Relaxed structures: AgIn

In AgIn, every Ag atom was replaced by Cu, Pd or Au. Each began in the structure of AgIn, and the atoms and the lattice relaxed within its symmetry.

AgIn (P4/mmm), unstable to distortion according to a learned potential, relaxed in PBE (GPAW):
{"group": "P4/mmm", "cell": {"a": 3.157, "c": 4.237}, "sites": [["Ag", "1a", 0, 0, 0], ["In", "1d", 0.5, 0.5, 0.5]]}

AuIn (P4/mmm), unstable to distortion according to a learned potential, relaxed in PBE (GPAW):
{"group": "P4/mmm", "cell": {"a": 3.459, "c": 3.586}, "sites": [["Au", "1a", 0, 0, 0], ["In", "1d", 0.5, 0.5, 0.5]]}

CuIn (P4/mmm), held on the lattice of AgIn, relaxed in PBE (GPAW):
{"group": "P4/mmm", "cell": {"a": 3.156, "c": 4.237}, "sites": [["Cu", "1a", 0, 0, 0], ["In", "1d", 0.5, 0.5, 0.5]]}
